Computed properties of Mg4Al2AsPN8 (Pm)

Mg4Al2AsPN8 was built from Mg2AlPN4 (Pmn21) by replacing 50% of the P by As in an ordered pattern.

Method
Structure relaxed by HSE06 in the program VASP. Relaxed separately: r2SCAN (VASP) and the machine-learned potential PET-MAD-S 1.6.

Computing times, on virtual CPUs of a shared AMD EPYC server
Method | k-points | One run
HSE06 (VASP) | 3×3×3 | 8.6 min on 16 CPUs
r2SCAN (VASP) | 4×5×5 | 3.5 min on 4 CPUs
LAK (VASP) | 4×5×5 | 7.8 min on 2 CPUs
HSE12s (VASP) | 3×3×3 | 5.3 min on 16 CPUs
HSE06+BSE (VASP) | 4×4×5 | 28 min on 16 CPUs
PET-MAD-S 1.6 | n/a | under 1 s on 1 CPU
One run is the wall time to compute the 16-atom cell from scratch, at fixed geometry with those k-points, plus any analysis of its bands, orbitals and charges, which differs between methods. Semilocal runs correct the energies, forces and stresses of HSE06 (VASP) for a coarse k-mesh, and a single run's time leaves them out. The time of a method with +BSE in its name includes its semilocal bands and screening, but not the run whose gap it borrows.

The formation energy's elemental references include orthorhombic P. The HSE06 k-mesh is coarse, which can put its gap about 0.05 eV off.

Structure
data_Mg4Al2AsPN8
_symmetry_space_group_name_H-M 'Pm'
_symmetry_Int_Tables_number 6
_cell_length_a 5.065
_cell_length_b 6.173
_cell_length_c 5.663
_cell_angle_alpha 90
_cell_angle_beta 90.01
_cell_angle_gamma 90
loop_
_atom_site_label
_atom_site_fract_x
_atom_site_fract_y
_atom_site_fract_z
N1 0.1219 0 0.3712
N2 0.6243 0.5 0.6041
N3 0.6368 0 0.6494
N4 0.1679 0.5 0.3566
N5 0.0861 0.2439 0.8163
N6 0.5844 0.2748 0.1933
Mg1 0.0001 0.2546 0.1719
Mg2 0.5002 0.258 0.831
Al1 0.4915 0 0.3481
Al2 0.9941 0.5 0.645
As1 0.9877 0 0.6617
P1 0.4911 0.5 0.3389

Stability
At 0 K, PET-MAD-S 1.6 finds no imaginary vibration in a supercell of 32 atoms. Its HSE06 energy of mixing from Mg2AlPN4 and Mg2AlAsN4 in the Pmn21 structure is +5 meV/atom.

Properties
Band gap (eV): HSE06 gives 4.29, r2SCAN gives 3.39
Formation energy (eV/atom): HSE06 gives −0.982, r2SCAN gives −1.100, PET-MAD-S 1.6 gives −1.077
Volume per atom (Å³): HSE06 gives 11.06, r2SCAN gives 11.09, PET-MAD-S 1.6 gives 11.14
Bulk modulus (GPa): PET-MAD-S 1.6 gives 160

In HSE06 the gap is nearly direct. Excitons were added by the Bethe-Salpeter equation (HSE06+BSE, in VASP), on r2SCAN bands moved rigidly to the gap of HSE06. The equation's k-mesh and limited bands can put its refractive index 5% off, or 10% near the absorption edge. HSE06's gap is often 1 to 3 eV too narrow in a wide-gap crystal, and about 1 eV in a thin film, which puts the excitons too low by as much, and an index up to 15% too high. In HSE06+BSE, the mean refractive index at 589 nm is 2.15.